Relaxed structures from a DFT study of Ni on Al's site in AlP (F-43m)

They can include metastable forms and reference structures, such as a clean host or a free molecule. Learned potentials proposed many of the starting structures, and made any amorphous part.

A periodic cell (Al63NiP64, atomic moments summing to 2.1 μB), relaxed in r2SCAN:
128
Lattice="-10.9567 0 10.9567 0 10.9567 10.9567 -10.9567 10.9567 0" pbc="T T T"
Al -2.716 2.716 0.004
Al -5.478 5.476 0.003
Al -8.235 8.235 0.002
Al -2.721 0.005 2.72
Al -5.478 2.739 2.739
Al -0.004 2.716 2.716
Al -8.219 5.481 2.739
Al -2.739 5.478 2.739
Al -10.956 8.235 2.721
Al -5.479 8.219 2.738
Al -8.238 10.957 2.718
P -4.109 4.11 4.109
P -6.849 6.85 4.108
P -9.589 9.589 4.107
P -12.325 12.325 4.11
Al -5.478 0.003 5.478
Al -8.218 2.739 5.479
Al -2.739 2.739 5.477
Al -10.955 5.476 5.479
Al -5.479 5.48 5.478
Al -0.002 5.477 5.478
Al -8.219 8.219 5.477
Al -2.738 8.219 5.479
Al -10.957 10.955 5.479
Al -5.479 10.956 5.478
P -6.848 4.11 6.847
P -9.589 6.85 6.848
P -4.109 6.85 6.848
P -12.328 9.585 6.846
P -6.85 9.588 6.848
P -15.065 12.326 6.848
P -9.587 12.328 6.846
P -12.327 15.066 6.848
Al -8.236 0.006 8.236
Al -10.954 2.716 8.241
Al -5.479 2.739 8.217
Al -8.219 5.479 8.217
Al -2.739 5.48 8.217
Al -10.958 8.217 8.218
Al -5.478 8.219 8.218
Al -0.002 8.235 8.235
Al -13.695 10.955 8.218
Al -8.219 10.957 8.218
Al -2.718 10.956 8.239
Al -10.956 13.695 8.217
Al -5.472 13.692 8.218
Al -8.216 16.434 8.216
P -9.588 4.11 9.587
P -12.327 6.846 9.586
P -6.849 6.849 9.588
P -15.066 9.585 9.585
P -9.588 9.588 9.587
P -4.11 9.589 9.588
P -17.802 12.325 9.588
P -12.327 12.327 9.586
P -6.848 12.328 9.586
P -15.065 15.065 9.585
P -9.586 15.066 9.585
P -12.325 17.804 9.588
Al -8.24 2.716 10.952
Al -10.957 5.477 10.957
Al -5.479 5.476 10.953
Al -13.695 8.217 10.955
Al -8.219 8.217 10.958
Al -2.722 8.235 10.953
Al -16.434 10.955 10.957
Al -10.957 10.957 10.956
Al -5.48 10.955 10.956
Al -13.696 13.695 10.957
Al -8.218 13.695 10.956
Al -10.957 16.433 10.957
Ni -10.956 21.902 10.958
P -12.326 4.11 12.326
P -15.065 6.85 12.325
P -9.586 6.846 12.327
P -17.805 9.589 12.325
P -12.326 9.588 12.326
P -6.847 9.585 12.328
P -20.596 12.274 12.273
P -15.066 12.328 12.327
P -9.587 12.327 12.326
P -4.112 12.325 12.325
P -17.814 15.055 12.32
P -12.328 15.066 12.328
P -6.849 15.065 12.327
P -15.058 17.811 12.324
P -9.589 17.805 12.324
P -12.282 20.589 12.281
Al -10.955 8.218 13.695
Al -13.695 10.957 13.695
Al -8.218 10.955 13.695
Al -16.44 13.693 13.696
Al -10.957 13.695 13.696
Al -19.176 16.428 13.694
Al -13.697 16.434 13.697
Al -16.435 19.172 13.696
P -12.325 6.849 15.064
P -15.064 9.588 15.064
P -9.585 9.585 15.067
P -17.813 12.321 15.057
P -12.327 12.328 15.067
P -6.849 12.325 15.065
P -20.549 15.055 15.056
P -15.066 15.062 15.068
P -9.587 15.065 15.064
P -17.806 17.801 15.064
P -12.325 17.811 15.058
P -15.058 20.545 15.057
Al -10.957 10.955 16.434
Al -19.174 13.693 16.43
Al -13.695 13.692 16.442
Al -16.435 16.432 16.435
Al -19.174 19.172 16.436
Al -13.696 19.171 16.434
P -12.325 9.589 17.805
P -15.057 12.32 17.813
P -9.588 12.325 17.803
P -17.803 15.062 17.804
P -12.32 15.055 17.814
P -20.546 17.811 17.812
P -15.064 17.8 17.806
P -17.812 20.545 17.813
Al -13.694 16.427 19.176
Al -16.436 19.171 19.174
P -17.811 17.811 20.546
P -12.273 12.272 20.598
P -15.056 15.055 20.55
P -20.588 20.589 20.588

A periodic cell (Al63NiP64, charge +2, atomic moments summing to 0.8 μB), relaxed in r2SCAN:
128
Lattice="-10.9567 0 10.9567 0 10.9567 10.9567 -10.9567 10.9567 0" pbc="T T T"
Al -2.735 2.72 0.018
Al -5.475 5.483 0.009
Al -8.217 8.249 0.035
Al -2.744 0.051 2.745
Al -0.025 2.719 2.733
Al -5.487 2.755 2.742
Al -8.213 5.488 2.744
Al -2.739 5.475 2.74
Al -10.924 8.248 2.741
Al -5.465 8.212 2.749
Al -8.199 10.938 2.758
P -4.107 4.109 4.109
P -6.844 6.85 4.113
P -9.577 9.594 4.128
P -12.322 12.326 4.127
Al -5.478 0.029 5.479
Al -8.215 2.755 5.469
Al -2.741 2.755 5.49
Al -10.949 5.483 5.481
Al -5.477 5.481 5.48
Al -0.01 5.483 5.477
Al -13.687 8.228 5.487
Al -8.207 8.212 5.492
Al -2.746 8.214 5.468
Al -10.949 10.958 5.499
Al -5.477 10.957 5.479
Al -8.218 13.698 5.486
P -6.847 4.109 6.849
P -4.108 6.851 6.848
P -6.847 9.593 6.849
P -9.587 6.846 6.854
P -12.322 9.591 6.857
P -15.061 12.33 6.852
P -9.585 12.335 6.856
P -12.323 15.076 6.853
Al -8.213 0.051 8.212
Al -10.94 2.721 8.22
Al -5.467 2.755 8.215
Al -13.692 5.481 8.221
Al -8.217 5.475 8.217
Al -2.739 5.489 8.216
Al -16.427 8.229 8.226
Al -10.954 8.218 8.225
Al -5.488 8.214 8.21
Al -0.032 8.253 8.221
Al -2.756 10.948 8.2
Al -13.688 10.962 8.225
Al -8.219 10.959 8.222
Al -10.955 13.704 8.224
Al -5.485 13.7 8.217
Al -8.224 16.45 8.226
P -9.595 4.094 9.592
P -12.324 6.845 9.589
P -6.853 6.847 9.588
P -15.057 9.592 9.592
P -9.587 9.59 9.588
P -4.123 9.599 9.58
P -17.787 12.325 9.591
P -12.323 12.335 9.59
P -6.854 12.336 9.586
P -15.06 15.076 9.59
P -9.588 15.078 9.591
P -12.321 17.821 9.592
Al -8.225 2.718 10.93
Al -5.479 5.484 10.945
Al -2.733 8.255 10.922
Ni -10.957 0.009 10.956
Al -10.957 5.48 10.956
Al -13.689 8.218 10.959
Al -8.224 8.219 10.955
Al -16.414 10.958 10.964
Al -10.956 10.96 10.957
Al -5.498 10.961 10.951
Al -13.689 13.704 10.958
Al -8.221 13.704 10.958
Al -10.954 16.445 10.959
P -12.32 4.094 12.319
P -15.059 6.846 12.327
P -9.59 6.845 12.322
P -17.785 9.594 12.336
P -12.325 9.59 12.325
P -6.856 9.592 12.322
P -20.597 12.206 12.275
P -15.057 12.335 12.327
P -9.589 12.335 12.324
P -4.123 12.327 12.322
P -17.818 15.051 12.328
P -12.323 15.078 12.324
P -6.85 15.076 12.324
P -15.053 17.83 12.324
P -9.587 17.82 12.327
P -12.257 20.637 12.272
Al -8.222 5.481 13.69
Al -10.958 8.219 13.689
Al -5.487 8.23 13.687
Al -13.692 10.959 13.694
Al -8.224 10.963 13.689
Al -16.428 13.697 13.695
Al -10.956 13.704 13.692
Al -13.687 16.45 13.689
P -12.325 6.847 15.06
P -15.064 9.593 15.066
P -9.591 9.592 15.057
P -17.803 12.338 15.067
P -12.328 12.336 15.059
P -6.851 12.331 15.062
P -20.541 15.052 15.053
P -15.063 15.082 15.06
P -9.589 15.076 15.063
P -17.806 17.809 15.063
P -12.323 17.827 15.057
P -15.059 20.543 15.059
Al -8.225 8.229 16.426
Al -10.962 10.961 16.415
Al -13.696 13.701 16.427
Al -16.435 16.444 16.434
P -12.333 9.598 17.79
P -15.067 12.34 17.802
P -9.591 12.327 17.789
P -17.809 15.081 17.808
P -12.329 15.055 17.814
P -20.546 17.829 17.816
P -15.065 17.81 17.806
P -17.811 20.544 17.811
P -15.054 15.054 20.54
P -17.814 17.828 20.547
P -12.269 12.215 20.599
P -20.599 20.637 20.611

A periodic cell (Al26NiP27, charge +2, net moment 1 μB), relaxed in HSE06:
54
Lattice="-8.2175 0 8.2175 0 8.2175 8.2175 -8.2175 8.2175 0" pbc="T T T"
Al -5.461 5.483 0.034
Al -2.765 0.073 2.747
Al -0.042 2.71 2.724
Al -2.741 5.451 2.729
Al -8.182 5.481 2.752
Al -5.457 8.181 2.754
P -4.111 4.092 4.098
P -6.842 6.841 4.121
P -9.586 9.578 4.127
Al -5.465 0.073 5.444
Al -0.051 5.49 5.448
Al -2.734 2.757 5.476
Al -10.948 5.474 5.48
Al -5.482 5.45 5.468
Al -8.214 8.201 5.489
Al -2.76 8.198 5.451
Al -5.488 10.944 5.476
P -6.866 4.084 6.839
P -9.586 6.834 6.841
P -4.137 6.849 6.825
P -12.3 9.575 6.841
P -6.855 9.586 6.839
P -9.578 12.333 6.848
Al -5.487 2.71 8.159
Al -8.222 5.466 8.207
Al -2.759 5.491 8.152
Al -10.937 8.201 8.214
Al -5.504 8.204 8.202
Al -8.218 10.945 8.21
Al -2.74 10.925 8.227
Ni -8.223 16.395 8.203
P -15.108 9.448 9.54
P -9.586 4.082 9.564
P -12.306 6.842 9.586
P -6.859 6.835 9.568
P -9.589 9.586 9.575
P -4.139 9.58 9.569
P -12.336 12.311 9.579
P -6.861 12.336 9.568
P -9.564 15.11 9.565
Al -5.499 5.475 10.93
Al -8.226 8.204 10.924
Al -10.952 10.945 10.94
Al -5.491 10.974 10.938
P -9.602 6.849 12.293
P -12.332 9.597 12.313
P -6.86 9.582 12.287
P -15.066 12.311 12.311
P -9.597 12.315 12.319
P -12.333 15.042 12.313
Al -8.207 10.926 13.687
P -12.326 12.314 15.049
P -9.544 9.456 15.098
P -15.08 15.109 15.079

A periodic cell (Al26NiP27, charge +1, net moment 2 μB), relaxed in HSE06:
54
Lattice="-8.2175 0 8.2175 0 8.2175 8.2175 -8.2175 8.2175 0" pbc="T T T"
Al -5.472 5.474 0.031
Al -2.721 0.052 2.721
Al -5.476 2.74 2.741
Al -8.189 5.473 2.75
Al -2.743 5.479 2.743
P -4.11 4.104 4.108
P -6.839 6.854 4.108
P -9.573 9.592 4.11
Al -5.497 0.052 5.495
Al -8.219 2.74 5.497
Al -2.742 2.741 5.474
Al -10.947 5.489 5.488
Al -5.475 5.48 5.474
Al -0.032 5.474 5.469
Al -8.209 8.214 5.481
Al -5.474 10.954 5.479
P -6.851 4.116 6.847
P -4.109 6.855 6.837
P -6.844 9.587 6.845
P -9.586 12.311 6.848
P -9.584 6.859 6.852
P -12.325 9.592 6.86
Al -10.936 2.739 8.22
Al -5.495 2.745 8.209
Al -8.216 5.488 8.218
Al -2.745 5.477 8.182
Al -10.956 8.214 8.226
Al -5.479 8.214 8.211
Al -8.216 10.941 8.218
Ni -8.21 16.415 8.224
P -15.122 9.53 9.535
P -9.536 15.068 9.539
P -9.586 4.117 9.584
P -12.326 6.853 9.596
P -6.85 6.859 9.585
P -9.591 9.587 9.59
P -4.109 9.593 9.573
P -12.328 12.328 9.595
P -6.849 12.314 9.587
Al -8.223 2.747 10.942
Al -5.485 5.491 10.948
Al -13.703 8.229 10.95
Al -8.224 8.215 10.955
Al -10.957 10.953 10.96
P -9.597 6.854 12.325
P -12.325 9.59 12.328
P -6.862 9.594 12.325
P -15.055 12.329 12.325
P -9.595 12.329 12.33
P -12.325 15.071 12.327
Al -10.943 8.232 13.708
P -9.521 9.519 15.128
P -12.322 12.329 15.059
P -15.117 15.068 15.114

A periodic cell (Al26NiP27, net moment 3 μB), relaxed in HSE06:
54
Lattice="-8.2175 0 8.2175 0 8.2175 8.2175 -8.2175 8.2175 0" pbc="T T T"
Al -5.477 5.485 0.008
Al -2.737 0.024 2.736
Al -5.478 2.744 2.74
Al -8.212 5.485 2.741
P -4.109 4.117 4.108
P -6.843 6.858 4.106
P -9.583 9.598 4.11
Al -5.481 0.024 5.481
Al -2.739 2.745 5.477
Al -10.952 5.471 5.483
Al -5.48 5.483 5.479
Al -0.007 5.486 5.479
Al -8.217 8.217 5.478
P -6.848 4.11 6.846
P -9.586 6.851 6.849
P -4.108 6.859 6.842
P -6.848 9.59 6.848
P -9.587 12.331 6.848
P -12.324 9.598 6.851
Al -10.933 2.722 8.212
Al -5.498 2.726 8.219
Al -8.217 5.474 8.218
Al -2.739 5.487 8.208
Al -10.956 8.217 8.219
Al -5.477 8.217 8.218
Al -8.216 10.957 8.218
Ni -8.213 16.39 8.222
P -15.117 9.539 9.534
P -9.588 4.111 9.587
P -12.327 6.858 9.592
P -6.849 6.85 9.587
P -9.586 9.59 9.587
P -4.11 9.599 9.582
P -12.327 12.325 9.586
P -6.849 12.332 9.587
P -9.571 15.09 9.571
Al -8.214 2.726 10.937
Al -13.71 8.235 10.942
Al -10.955 5.483 10.956
Al -5.481 5.473 10.954
Al -8.217 8.218 10.959
Al -10.958 10.953 10.961
P -9.592 6.858 12.328
P -12.325 9.586 12.328
P -6.853 9.599 12.326
P -15.066 12.325 12.326
P -9.585 12.324 12.329
P -12.325 15.062 12.327
Al -10.937 8.237 13.716
Al -8.226 10.94 13.719
Al -13.692 10.954 13.695
P -9.528 9.533 15.125
P -12.324 12.324 15.068
P -15.081 15.09 15.083

A periodic cell (Al26NiP27, charge -1, net moment 2 μB), relaxed in HSE06:
54
Lattice="-8.2175 0 8.2175 0 8.2175 8.2175 -8.2175 8.2175 0" pbc="T T T"
Al -2.728 5.462 2.734
P -4.108 4.101 4.111
P -6.844 6.841 4.114
P -9.583 9.587 4.103
Al -5.485 5.463 5.489
Al -8.215 8.212 5.476
Al -10.948 10.95 5.484
P -6.848 4.077 6.85
P -4.111 6.842 6.846
P -6.847 9.592 6.849
P -9.589 12.34 6.848
P -9.584 6.841 6.853
P -12.33 9.59 6.85
Ni -8.226 0.113 8.21
Al -8.216 5.45 8.217
Al -10.96 8.213 8.22
Al -5.473 8.213 8.219
Al -8.215 10.97 8.219
Al -10.925 13.733 8.243
Al -13.707 10.924 8.257
P -9.528 15.127 9.537
P -9.584 4.079 9.586
P -12.32 6.839 9.591
P -6.852 6.841 9.584
P -15.048 9.532 9.608
P -9.586 9.593 9.586
P -4.102 9.589 9.585
P -12.318 12.338 9.58
P -6.844 12.34 9.591
Al -16.396 10.926 10.946
Al -8.24 13.73 10.93
Al -10.93 16.413 10.932
Al -13.684 8.219 10.967
Al -8.217 8.215 10.961
Al -5.483 10.949 10.953
Al -10.96 10.965 10.961
Al -13.69 13.689 10.961
P -9.587 6.842 12.324
P -12.328 9.595 12.326
P -6.849 9.588 12.334
P -15.071 12.339 12.333
P -9.582 12.34 12.317
P -12.326 15.072 12.326
Al -10.967 8.222 13.684
Al -8.256 10.932 13.702
Al -13.692 10.967 13.693
Al -16.409 13.731 13.728
Al -10.961 13.689 13.692
Al -13.72 16.413 13.724
P -9.616 9.552 15.035
P -12.335 12.34 15.071
P -15.117 15.127 15.124
Al -10.948 10.932 16.397
Al -13.724 13.731 16.412

A periodic cell (Al26NiP27, charge -2, net moment 1 μB), relaxed in HSE06:
54
Lattice="-8.2175 0 8.2175 0 8.2175 8.2175 -8.2175 8.2175 0" pbc="T T T"
P -4.107 4.105 4.106
P -6.842 6.844 4.087
P -9.582 9.589 4.086
Al -5.48 5.482 5.481
Al -8.21 8.212 5.455
Al -10.949 10.942 5.478
P -6.842 4.096 6.845
P -4.086 6.842 6.843
P -9.585 6.853 6.845
P -12.344 9.589 6.843
P -6.839 9.585 6.842
P -9.587 12.331 6.841
Ni -8.209 0.046 8.215
Al -8.212 5.464 8.214
Al -10.976 8.215 8.217
Al -5.451 8.213 8.213
Al -8.213 10.964 8.214
Al -13.727 10.927 8.271
Al -10.913 13.722 8.262
P -9.517 15.104 9.519
P -9.583 4.1 9.585
P -12.34 6.842 9.585
P -6.841 6.851 9.586
P -15.098 9.55 9.553
P -9.586 9.585 9.587
P -4.082 9.589 9.584
P -12.321 12.329 9.58
P -6.84 12.333 9.586
Al -10.949 5.481 10.949
Al -13.725 8.264 10.919
Al -16.377 10.93 10.92
Al -5.479 10.942 10.948
Al -8.261 13.722 10.916
Al -10.905 16.381 10.909
Al -8.214 8.214 10.975
Al -10.965 10.958 10.969
Al -13.681 13.686 10.964
P -9.583 6.842 12.338
P -12.321 9.571 12.326
P -6.843 9.589 12.344
P -15.064 12.329 12.323
P -9.578 12.328 12.324
P -12.319 15.077 12.324
Al -10.914 8.262 13.728
Al -8.268 10.926 13.73
Al -13.676 10.96 13.681
Al -16.384 13.721 13.729
Al -10.96 13.684 13.685
Al -13.737 16.378 13.738
P -9.543 9.544 15.1
P -12.32 12.328 15.069
P -15.129 15.101 15.125
Al -10.912 10.926 16.378
Al -13.731 13.723 16.383

A periodic cell (Al26NiP27, charge +3), relaxed in HSE06:
54
Lattice="-8.2175 0 8.2175 0 8.2175 8.2175 -8.2175 8.2175 0" pbc="T T T"
Al -2.729 2.738 0.066
Al -5.468 5.477 0.055
Al -5.468 2.769 2.732
Al -2.756 5.489 2.742
Al -2.772 0.083 2.78
Al -0.084 2.751 2.756
Al -8.158 5.466 2.772
Al -5.482 8.183 2.75
P -4.106 4.117 4.108
P -6.855 6.862 4.132
P -9.588 9.586 4.149
Al -5.448 0.083 5.436
Al -0.066 5.471 5.446
Al -8.132 2.747 5.464
Al -2.749 2.766 5.485
Al -10.933 5.478 5.505
Al -5.461 5.487 5.47
Al -8.215 8.219 5.513
Al -2.735 8.183 5.471
Al -5.484 10.935 5.491
P -6.85 4.134 6.852
P -9.586 6.853 6.857
P -4.11 6.864 6.851
P -12.307 9.581 6.855
P -6.849 9.59 6.856
P -9.574 12.323 6.857
Al -5.483 2.744 8.146
Al -8.217 5.503 8.219
Al -2.751 5.477 8.16
Al -10.937 8.216 8.223
Al -5.493 8.22 8.213
Al -8.217 10.941 8.219
Ni -8.213 16.354 8.226
P -15.198 9.49 9.487
P -9.586 4.131 9.583
P -12.328 6.866 9.583
P -6.845 6.854 9.575
P -9.587 9.588 9.581
P -4.126 9.587 9.582
P -12.33 12.313 9.599
P -6.861 12.325 9.577
P -9.534 15.151 9.57
Al -5.501 5.483 10.934
Al -8.217 8.218 10.921
Al -10.947 10.936 10.949
P -9.583 6.865 12.302
P -12.325 9.594 12.327
P -6.847 9.586 12.285
P -15.048 12.309 12.32
P -9.601 12.306 12.339
P -12.324 15.023 12.329
P -12.322 12.312 15.058
P -15.124 15.158 15.084
P -9.441 9.477 15.17

A periodic cell (Al26NiP27, charge -3), relaxed in HSE06:
54
Lattice="-8.2175 0 8.2175 0 8.2175 8.2175 -8.2175 8.2175 0" pbc="T T T"
Ni -8.216 8.216 0.001
P -4.105 4.117 4.106
P -6.851 6.852 4.085
P -9.592 9.599 4.085
Al -5.487 5.493 5.485
Al -8.219 8.22 5.452
Al -10.948 10.954 5.49
P -6.843 4.09 6.842
P -9.582 6.847 6.848
P -4.085 6.849 6.849
P -12.349 9.595 6.846
P -6.846 9.593 6.847
P -9.589 12.359 6.846
Al -8.219 5.443 8.222
Al -10.979 8.217 8.216
Al -5.449 8.22 8.219
Al -8.218 10.985 8.217
Al -13.756 10.9 8.294
Al -10.902 13.752 8.294
P -15.161 9.493 9.49
P -9.509 15.155 9.51
P -9.596 4.084 9.595
P -12.352 6.854 9.585
P -6.848 6.851 9.583
P -9.588 9.593 9.589
P -4.086 9.598 9.594
P -12.33 12.326 9.575
P -6.847 12.359 9.586
Al -10.946 5.498 10.946
Al -13.76 8.295 10.895
Al -16.356 10.897 10.897
Al -5.49 10.956 10.948
Al -8.293 13.754 10.901
Al -10.909 16.365 10.91
Al -8.217 8.216 10.982
Al -10.973 10.967 10.981
Al -13.688 13.674 10.965
P -12.325 9.564 12.327
P -6.845 9.594 12.348
P -15.078 12.326 12.323
P -9.569 12.326 12.333
P -12.327 15.067 12.326
P -9.587 6.853 12.354
Al -13.673 10.966 13.677
Al -10.964 13.671 13.688
Al -13.743 16.365 13.743
Al -10.893 8.297 13.763
Al -8.293 10.894 13.758
Al -16.359 13.753 13.751
P -12.321 12.325 15.083
P -15.144 15.156 15.142
P -9.484 9.487 15.166
Al -10.895 10.893 16.357
Al -13.752 13.754 16.359

A periodic cell (Al26NiP27, charge +1), relaxed in HSE06:
54
Lattice="-8.2175 0 8.2175 0 8.2175 8.2175 -8.2175 8.2175 0" pbc="T T T"
Al -5.506 5.522 0.024
Al -2.737 0.064 2.718
Al -2.727 5.414 2.715
Al -8.196 5.519 2.719
Al -8.216 10.899 2.734
Al -5.408 8.158 2.814
P -4.117 4.089 4.099
P -6.837 6.822 4.137
P -9.583 9.576 4.128
Al -2.821 8.17 5.394
Al -5.503 0.063 5.479
Al -2.744 2.743 5.477
Al -5.502 5.412 5.492
Al -0.043 5.524 5.485
Al -8.213 8.195 5.491
Al -5.503 10.962 5.486
P -9.587 6.83 6.849
P -4.151 6.832 6.822
P -6.864 9.59 6.849
P -9.593 12.338 6.841
P -6.878 4.035 6.857
P -12.311 9.573 6.854
Ni -8.227 0.195 8.211
Al -8.229 5.438 8.208
Al -2.729 5.526 8.172
Al -10.946 8.194 8.224
Al -5.507 8.197 8.201
Al -13.709 10.897 8.217
Al -2.742 10.901 8.189
Al -8.224 10.965 8.212
P -9.481 15.195 9.475
P -9.576 4.035 9.562
P -12.303 6.824 9.599
P -6.87 6.826 9.566
P -15.039 9.375 9.624
P -9.588 9.59 9.57
P -4.139 9.582 9.56
P -12.327 12.337 9.574
P -6.857 12.34 9.581
Al -5.493 5.478 10.942
Al -8.236 8.197 10.927
Al -10.951 10.962 10.933
Al -5.494 10.958 10.943
P -9.613 6.831 12.284
P -12.337 9.636 12.318
P -6.878 9.582 12.295
P -15.078 12.339 12.327
P -9.595 12.34 12.303
P -12.333 15.066 12.32
Al -8.251 10.906 13.687
Al -10.96 13.689 13.696
P -9.628 9.392 15.013
P -12.349 12.338 15.062
P -15.185 15.197 15.167

A periodic cell (Al26NiP27, net moment 3 μB), relaxed in HSE06:
54
Lattice="-8.2175 0 8.2175 0 8.2175 8.2175 -8.2175 8.2175 0" pbc="T T T"
Al -5.497 5.487 0.021
Al -2.698 0.038 2.703
Al -5.466 2.718 2.748
Al -8.197 5.487 2.725
Al -2.729 5.452 2.73
P -4.108 4.101 4.112
P -6.832 6.837 4.114
P -9.562 9.584 4.111
Al -5.518 0.039 5.517
Al -10.955 5.492 5.481
Al -5.486 5.454 5.492
Al -0.018 5.489 5.498
Al -8.201 8.203 5.481
Al -10.964 10.935 5.47
P -4.107 6.839 6.834
P -6.845 9.59 6.849
P -9.597 12.301 6.838
P -6.858 4.083 6.858
P -9.583 6.854 6.854
P -12.327 9.585 6.871
Ni -8.225 0.137 8.211
Al -8.215 5.469 8.217
Al -2.715 5.491 8.198
Al -10.958 8.204 8.233
Al -5.476 8.203 8.204
Al -8.215 10.953 8.219
Al -13.707 10.943 8.253
P -9.501 15.085 9.513
P -9.575 4.085 9.577
P -12.324 6.836 9.603
P -6.853 6.854 9.584
P -15.046 9.535 9.614
P -9.588 9.59 9.587
P -4.106 9.585 9.564
P -12.315 12.349 9.588
P -6.836 12.303 9.601
Al -16.399 10.946 10.95
Al -5.478 5.491 10.955
Al -13.68 8.221 10.975
Al -8.231 8.206 10.958
Al -10.955 10.963 10.957
P -9.6 6.837 12.323
P -12.327 9.602 12.326
P -6.869 9.587 12.325
P -15.063 12.351 12.337
P -9.59 12.351 12.314
P -12.327 15.088 12.327
Al -10.971 8.224 13.677
Al -13.696 10.964 13.697
Al -8.254 10.95 13.699
P -9.618 9.557 15.03
P -12.338 12.352 15.063
P -15.144 15.085 15.148
Al -10.949 10.95 16.4

A periodic cell (Al26NiP27, charge +2, net moment 1 μB), relaxed in DD-RSH-CAM:
54
Lattice="-8.2175 0 8.2175 0 8.2175 8.2175 -8.2175 8.2175 0" pbc="T T T"
Al -5.442 5.459 0.017
Al -0.035 2.719 2.719
Al -5.486 2.758 2.729
Al -2.74 5.47 2.729
Al -5.473 8.202 2.742
Al -2.771 0.063 2.752
Al -8.201 5.473 2.761
P -4.114 4.107 4.101
P -6.851 6.841 4.118
P -9.591 9.583 4.121
Al -5.458 0.062 5.437
Al -0.034 5.467 5.434
Al -2.743 2.758 5.471
Al -10.945 5.478 5.483
Al -5.487 5.47 5.475
Al -8.22 8.214 5.482
Al -5.487 10.94 5.472
P -6.866 4.089 6.837
P -9.586 6.841 6.847
P -4.129 6.848 6.833
P -12.312 9.585 6.84
P -6.86 9.584 6.846
P -9.588 12.33 6.841
Al -5.501 2.719 8.179
Al -8.224 5.469 8.207
Al -2.764 5.484 8.175
Al -10.95 8.217 8.211
Al -5.493 8.217 8.207
Al -2.728 10.933 8.207
Al -8.22 10.965 8.209
Ni -8.205 16.344 8.173
P -9.593 4.088 9.568
P -12.312 6.84 9.578
P -6.866 6.843 9.565
P -15.063 9.546 9.598
P -9.586 9.587 9.57
P -4.131 9.588 9.57
P -12.342 12.303 9.581
P -6.855 12.33 9.576
P -9.656 15.022 9.663
Al -5.504 5.482 10.923
Al -8.224 8.22 10.936
Al -10.957 10.946 10.944
P -9.594 6.845 12.3
P -12.33 9.577 12.312
P -6.862 9.591 12.3
P -15.058 12.295 12.297
P -9.598 12.304 12.322
P -12.331 15.03 12.311
Al -10.961 8.224 13.687
Al -8.237 10.935 13.704
P -12.314 12.294 15.042
P -14.955 14.972 14.955
P -9.588 9.536 15.063

A periodic cell (Al26NiP27, charge +1, net moment 2 μB), relaxed in DD-RSH-CAM:
54
Lattice="-8.2175 0 8.2175 0 8.2175 8.2175 -8.2175 8.2175 0" pbc="T T T"
Al -2.743 0.066 2.743
Al -5.476 2.749 2.739
Al -8.19 5.458 2.773
P -4.104 4.11 4.103
P -6.84 6.852 4.112
P -9.57 9.599 4.111
Al -5.486 0.057 5.486
Al -8.231 2.735 5.503
Al -2.738 2.75 5.474
Al -10.943 5.497 5.494
Al -5.476 5.478 5.475
Al -8.208 8.221 5.479
P -6.851 4.109 6.849
P -4.114 6.852 6.838
P -6.844 9.595 6.844
P -9.583 12.324 6.843
P -9.577 6.864 6.854
P -12.322 9.598 6.858
Al -10.932 2.74 8.2
Al -5.499 2.739 8.224
Al -13.68 5.483 8.226
Al -8.215 5.485 8.216
Al -2.769 5.462 8.184
Al -10.954 8.224 8.223
Al -5.478 8.222 8.209
Al -8.215 10.958 8.216
Ni -8.243 16.387 8.25
P -9.579 4.107 9.58
P -12.319 6.852 9.588
P -6.854 6.864 9.578
P -15.069 9.559 9.58
P -9.585 9.595 9.585
P -4.112 9.599 9.571
P -12.341 12.318 9.598
P -6.845 12.325 9.583
P -9.667 14.962 9.668
Al -8.197 2.745 10.936
Al -5.491 5.5 10.944
Al -13.696 8.237 10.95
Al -10.951 5.483 10.952
Al -8.222 8.224 10.955
Al -10.956 10.955 10.961
P -9.588 6.852 12.319
P -12.322 9.581 12.326
P -6.86 9.599 12.322
P -15.055 12.324 12.317
P -9.596 12.318 12.344
P -12.327 15.065 12.33
Al -8.224 5.484 13.679
Al -10.945 8.238 13.701
Al -13.687 10.96 13.691
P -15.032 15.024 15.033
P -9.573 9.555 15.075
P -12.314 12.323 15.06

A periodic cell (Al26NiP27, net moment 3 μB), relaxed in DD-RSH-CAM:
54
Lattice="-8.2175 0 8.2175 0 8.2175 8.2175 -8.2175 8.2175 0" pbc="T T T"
Al -2.739 0.047 2.74
Al -5.478 2.75 2.74
Al -8.213 5.468 2.763
P -4.109 4.121 4.109
P -6.846 6.857 4.109
P -9.578 9.604 4.11
Al -5.477 0.047 5.478
Al -2.739 2.75 5.478
Al -10.945 5.48 5.49
Al -5.482 5.484 5.482
Al -8.214 8.22 5.477
P -6.85 4.111 6.849
P -4.11 6.857 6.845
P -6.847 9.596 6.847
P -9.586 12.334 6.848
P -9.582 6.861 6.853
P -12.324 9.603 6.856
Al -13.673 5.469 8.224
Al -8.217 5.477 8.218
Al -2.76 5.47 8.212
Al -10.958 8.22 8.221
Al -5.476 8.22 8.215
Al -13.72 10.949 8.238
Al -8.217 10.959 8.218
Ni -8.216 16.381 8.219
P -9.585 4.111 9.586
P -12.326 6.857 9.59
P -6.851 6.86 9.583
P -15.079 9.571 9.574
P -9.588 9.596 9.588
P -4.111 9.604 9.579
P -12.336 12.321 9.589
P -6.848 12.334 9.587
P -9.639 15.007 9.64
Al -5.487 5.481 10.947
Al -13.708 8.243 10.944
Al -16.413 10.949 10.932
Al -10.952 5.484 10.953
Al -8.219 8.22 10.959
Al -10.962 10.955 10.965
P -9.589 6.857 12.326
P -12.325 9.58 12.327
P -6.856 9.603 12.325
P -15.062 12.321 12.316
P -9.588 12.321 12.339
P -12.325 15.063 12.327
Al -8.22 5.47 13.675
Al -10.942 8.243 13.71
Al -8.238 10.947 13.722
Al -13.687 10.956 13.69
P -15.013 15.007 15.015
P -9.573 9.571 15.08
P -12.314 12.321 15.065
Al -10.93 10.947 16.416
